Relaxed structures: Ba2ZnGa3Al4

In Ba2ZnGa3Al4, one Ga atom in 9 (5-fold site) was replaced by Li or Cd. All runs used one cell of 30 atoms, in which the atoms and the lattice relaxed.

Ba2ZnGa3Al4 (C222), relaxed in r2SCAN:
{"group": "C222", "cell": {"a": 6.375, "b": 6.386, "c": 11.063}, "sites": [["Al", "2c", 0, 0.5, 0.5], ["Al", "2d", 0, 0, 0.5], ["Al", "4k", 0.25, 0.25, 0.874], ["Ba", "4k", 0.25, 0.25, 0.2481], ["Ga", "2b", 0, 0.5, 0], ["Ga", "4k", 0.25, 0.25, 0.6324], ["Zn", "2a", 0, 0, 0]]}

Ba2ZnGa3Al4 (C222), relaxed in PBEsol:
{"group": "C222", "cell": {"a": 6.321, "b": 6.33, "c": 10.921}, "sites": [["Al", "2c", 0, 0.5, 0.5], ["Al", "2d", 0, 0, 0.5], ["Al", "4k", 0.25, 0.25, 0.8733], ["Ba", "4k", 0.25, 0.25, 0.2487], ["Ga", "2b", 0, 0.5, 0], ["Ga", "4k", 0.25, 0.25, 0.6332], ["Zn", "2a", 0, 0, 0]]}

Li substituting for Ga (5-fold site) in Ba2ZnGa3Al4 (C222), 1 in 9, relaxed in r2SCAN:
30
Lattice="4.503 4.5034 0 -9.0061 4.5035 0 0 0 11.2128" pbc="T T T"
Ga -2.278 2.256 0.032
Zn -0.007 4.534 0.025
Ga -6.728 6.751 0.032
Zn -4.497 8.977 0.025
Al -6.746 4.502 1.414
Al -2.26 4.504 1.414
Al 2.251 4.503 1.407
Ba 0 2.252 2.76
Ba -4.504 6.757 2.754
Ba 0.001 6.754 2.754
Ga -6.757 4.507 4.11
Ga -2.249 4.5 4.11
Ga 2.251 4.503 4.08
Al -2.293 2.24 5.578
Al -4.503 4.503 5.598
Al 0.011 4.546 5.577
Al -6.713 6.767 5.578
Al -2.252 6.755 5.595
Al -4.514 8.964 5.577
Li 0 2.252 7.102
Ga 0.013 6.74 7.091
Ga -4.516 6.77 7.091
Ba -6.75 4.502 8.441
Ba -2.256 4.505 8.441
Ba 2.251 4.503 8.472
Al -4.506 2.258 9.806
Al -4.5 6.749 9.806
Al 0 2.252 9.892
Zn -4.503 4.503 11.209
Ga -2.252 6.755 11.21

Li substituting for Ga (5-fold site) in Ba2ZnGa3Al4 (C222), 1 in 9, relaxed in PBEsol:
30
Lattice="4.4535 4.4547 0 -8.9059 4.4536 0 0 0 11.0921" pbc="T T T"
Ga -2.249 2.238 0.026
Zn -0.012 4.48 0.022
Ga -6.656 6.67 0.026
Zn -4.44 8.882 0.022
Al -6.668 4.449 1.414
Al -2.237 4.459 1.414
Al 2.227 4.455 1.394
Ba 0 2.227 2.728
Ba -4.456 6.685 2.74
Ba 0.004 6.678 2.74
Ga 2.227 4.455 4.02
Ga -6.682 4.457 4.055
Ga -2.223 4.451 4.055
Al -2.233 2.213 5.525
Al 2.234 2.241 5.525
Al 4.44 4.447 5.524
Al -4.453 4.454 5.54
Al 0.013 4.462 5.524
Al -2.226 6.681 5.537
Li 0 2.227 7.048
Ga -4.473 6.703 7.02
Ga 0.021 6.66 7.02
Ba -6.67 4.447 8.344
Ba -2.235 4.461 8.344
Ba 2.227 4.455 8.382
Al -4.455 2.231 9.684
Al -4.451 6.677 9.684
Al 0 2.227 9.752
Zn -4.453 4.454 11.088
Ga -2.226 6.681 11.089

Cd substituting for Ga (5-fold site) in Ba2ZnGa3Al4 (C222), 1 in 9, relaxed in r2SCAN:
30
Lattice="4.5232 4.52 0 -9.0603 4.5338 0 0 0 11.1349" pbc="T T T"
Ga -2.268 2.265 0.021
Zn -0.006 4.529 0.02
Ga -6.797 6.793 0.021
Ga -2.271 6.789 0
Zn -4.535 9.05 0.02
Al -6.794 4.531 1.398
Al -2.271 4.528 1.398
Al 2.259 4.522 1.403
Ba -4.528 2.266 2.725
Ba -4.537 6.792 2.725
Ba -0.002 2.262 2.781
Ga -6.788 4.524 4.077
Ga -2.277 4.535 4.077
Ga 2.259 4.522 4.071
Al -2.358 2.271 5.534
Al -0.011 4.617 5.534
Al -6.707 6.788 5.534
Al -4.531 8.961 5.534
Al -4.532 4.529 5.565
Al -2.271 6.789 5.564
Cd -0.002 2.262 7.018
Ga -4.542 2.277 7.057
Ga -4.523 6.781 7.057
Ba -6.786 4.523 8.397
Ba -2.279 4.535 8.397
Ba 2.259 4.522 8.408
Al -0.002 2.262 9.783
Al -4.538 6.794 9.751
Al -0.004 6.784 9.751
Zn -4.532 4.529 11.133

Cd substituting for Ga (5-fold site) in Ba2ZnGa3Al4 (C222), 1 in 9, relaxed in PBEsol:
30
Lattice="4.4825 4.4796 0 -8.972 4.4864 0 0 0 11.0015" pbc="T T T"
Zn 0.002 0.001 0.018
Ga -2.241 2.243 0.019
Ga 2.239 2.238 0.019
Zn -4.487 4.484 0
Zn -0.004 4.481 0.018
Ga -2.246 6.724 0.001
Al -6.727 4.484 1.39
Al -2.247 4.484 1.39
Al 2.24 4.481 1.392
Ba -4.483 2.242 2.7
Ba -4.491 6.726 2.7
Ba -0.001 2.241 2.756
Ga -6.721 4.477 4.018
Ga -2.254 4.491 4.018
Ga 2.24 4.481 4.013
Al -2.326 2.248 5.469
Al -4.487 4.484 5.5
Al -0.008 4.565 5.467
Al -6.648 6.721 5.469
Al -2.246 6.724 5.499
Al -4.484 8.883 5.467
Cd -0.001 2.241 6.936
Ga -4.496 2.251 6.987
Ga -4.479 6.717 6.987
Ba -6.716 4.473 8.292
Ba -2.258 4.495 8.292
Ba 2.24 4.481 8.304
Al -0.001 2.241 9.644
Al -4.493 6.73 9.627
Al 0.001 6.718 9.627
